Relaxed structures: Cr2AgS4

One point defect at a time was put into Cr2AgS4: S-on-Cr antisite; Ag interstitial; He interstitial. The perfect cell has 28 atoms. Its lattice was held, and the atoms relaxed.

Cr2AgS4 (I41/amd), spin-polarized, relaxed in r2SCAN:
{"group": "I4_1/amd", "origin": 2, "cell": {"a": 7.172, "c": 10.142}, "sites": [["Ag", "4b", 0, 0.25, 0.375], ["Cr", "8c", 0, 0, 0], ["S", "16h", 0, 0.0283, 0.764]]}

A neutral S-on-Cr antisite in Cr2AgS4 (I41/amd), 28-atom cell, spin-polarized, relaxed in r2SCAN:
{"group": "P2/m", "cell": {"a": 7.172, "b": 7.172, "c": 10.142, "beta": 90.0}, "sites": [["Ag", "2m", 0.2536, 0, 0.8761], ["Ag", "2n", 0.2497, 0.5, 0.6279], ["Cr", "1b", 0, 0.5, 0], ["Cr", "1e", 0.5, 0.5, 0], ["Cr", "1g", 0.5, 0, 0.5], ["Cr", "4o", 0.2483, 0.2486, 0.2507], ["S", "1c", 0, 0, 0.5], ["S", "2m", 0.0249, 0, 0.2651], ["S", "2m", 0.4714, 0, 0.2647], ["S", "2n", 0.0288, 0.5, 0.2352], ["S", "2n", 0.4687, 0.5, 0.2372], ["S", "4o", 0.2496, 0.277, 0.016], ["S", "4o", 0.2498, 0.2218, 0.4873]]}

A neutral S-on-Cr antisite in Cr2AgS4 (I41/amd), 28-atom cell, spin-polarized, relaxed in PBEsol:
{"group": "P2/m", "cell": {"a": 7.053, "b": 7.053, "c": 9.975, "beta": 90.0}, "sites": [["Ag", "2m", 0.2513, 0, 0.8754], ["Ag", "2n", 0.2481, 0.5, 0.627], ["Cr", "1b", 0, 0.5, 0], ["Cr", "1e", 0.5, 0.5, 0], ["Cr", "1g", 0.5, 0, 0.5], ["Cr", "4o", 0.2498, 0.2485, 0.2497], ["S", "1c", 0, 0, 0.5], ["S", "2m", 0.0283, 0, 0.2636], ["S", "2m", 0.4729, 0, 0.2644], ["S", "2n", 0.03, 0.5, 0.2352], ["S", "2n", 0.4699, 0.5, 0.237], ["S", "4o", 0.2498, 0.2774, 0.0153], ["S", "4o", 0.2521, 0.2221, 0.4857]]}

A neutral Ag interstitial in Cr2AgS4 (I41/amd), 28-atom cell, spin-polarized, relaxed in r2SCAN:
{"group": "C2", "cell": {"a": 10.142, "b": 10.142, "c": 10.142, "beta": 90.0}, "sites": [["Ag", "2a", 0, 0.5071, 0], ["Ag", "4c", 0.0976, 0.9162, 0.4014], ["Ag", "4c", 0.2454, 0.2488, 0.7542], ["Cr", "4c", 0.1196, 0.3847, 0.3729], ["Cr", "4c", 0.125, 0.133, 0.1253], ["Cr", "4c", 0.1274, 0.88, 0.8796], ["Cr", "4c", 0.1292, 0.6312, 0.6284], ["S", "4c", 0.1089, 0.619, 0.3894], ["S", "4c", 0.11, 0.1147, 0.8914], ["S", "4c", 0.1108, 0.8938, 0.1123], ["S", "4c", 0.1132, 0.3959, 0.6113], ["S", "4c", 0.1356, 0.1503, 0.361], ["S", "4c", 0.1377, 0.3674, 0.1374], ["S", "4c", 0.1403, 0.6445, 0.863], ["S", "4c", 0.1441, 0.8668, 0.6439]]}

A neutral Ag interstitial in Cr2AgS4 (I41/amd), 28-atom cell, spin-polarized, relaxed in PBEsol:
{"group": "C2", "cell": {"a": 9.974, "b": 9.974, "c": 9.975, "beta": 90.0}, "sites": [["Ag", "2a", 0, 0.5061, 0], ["Ag", "4c", 0.0975, 0.917, 0.4015], ["Ag", "4c", 0.2472, 0.248, 0.7541], ["Cr", "4c", 0.1191, 0.3851, 0.373], ["Cr", "4c", 0.126, 0.1338, 0.1269], ["Cr", "4c", 0.1275, 0.8804, 0.8796], ["Cr", "4c", 0.1312, 0.6297, 0.6297], ["S", "4c", 0.1076, 0.6182, 0.3906], ["S", "4c", 0.1093, 0.1154, 0.8921], ["S", "4c", 0.1109, 0.8945, 0.1117], ["S", "4c", 0.113, 0.3948, 0.6119], ["S", "4c", 0.1342, 0.1514, 0.3624], ["S", "4c", 0.1382, 0.3681, 0.1383], ["S", "4c", 0.1395, 0.6449, 0.8635], ["S", "4c", 0.1445, 0.8656, 0.644]]}

A neutral He interstitial in Cr2AgS4 (I41/amd), 28-atom cell, spin-polarized, relaxed in r2SCAN (doubtful: the cell, or its vacuum, may be too small for this result):
29
Lattice="5.071 0 -5.071 5.071 0 5.071 0 -10.1421 0" pbc="T T T"
S 3.937 -9.088 -3.91
S 6.246 -1.12 -3.871
Cr 3.825 -1.267 -3.781
S 3.697 -3.589 -3.668
Cr 6.26 -8.908 -3.636
S 5.813 -6.439 -3.26
S 4.344 -6.238 -1.784
S 1.565 -3.654 -1.404
S 3.734 -1.415 -1.36
S 6.549 -8.743 -1.254
Cr 3.97 -3.769 -1.346
Cr 8.905 -8.951 -1.208
Cr 1.329 -1.268 -1.206
S 6.353 -3.933 -1.059
S 1.131 -9.025 -0.97
Cr 6.578 -6.338 -1.034
He 2.305 -6.34 -0.216
Ag 5.032 -10.101 0.115
S 3.982 -4.068 1.065
S 6.346 -6.165 1.272
Cr 6.4 -3.727 1.299
S 3.601 -8.611 1.446
S 6.501 -1.368 1.465
Cr 4.11 -6.34 1.565
Ag 2.652 -2.577 2.495
Ag 7.558 -7.823 2.582
S 3.812 -6.512 3.801
S 4 -1.167 3.966
Ag 5.114 -4.854 5.021

A neutral He interstitial in Cr2AgS4 (I41/amd), 28-atom cell, spin-polarized, relaxed in PBEsol (doubtful: the cell, or its vacuum, may be too small for this result):
29
Lattice="4.9872 0 -4.9872 4.9872 0 4.9872 0 -9.9751 0" pbc="T T T"
S 3.873 -8.934 -3.867
S 6.135 -1.097 -3.817
Cr 3.758 -1.247 -3.723
Cr 6.16 -8.749 -3.578
S 3.614 -3.536 -3.608
S 5.764 -6.352 -3.209
Ag 2.49 -7.676 -2.43
S 4.272 -6.117 -1.721
S 1.533 -3.596 -1.375
Cr 3.903 -3.72 -1.321
S 3.664 -1.397 -1.346
Cr 8.76 -8.79 -1.21
S 6.44 -8.595 -1.237
Cr 1.299 -1.247 -1.195
S 1.119 -8.873 -0.961
Cr 6.481 -6.235 -0.998
S 6.243 -3.874 -1.04
He 2.269 -6.234 -0.229
Ag 0.065 -4.793 -0.003
Ag 4.944 -9.937 0.103
S 3.891 -4.007 1.038
S 6.243 -6.071 1.265
Cr 6.271 -3.678 1.279
S 3.532 -8.462 1.397
S 6.385 -1.352 1.437
Cr 4.041 -6.234 1.552
Ag 2.596 -2.531 2.45
S 3.757 -6.398 3.754
S 3.931 -1.142 3.891
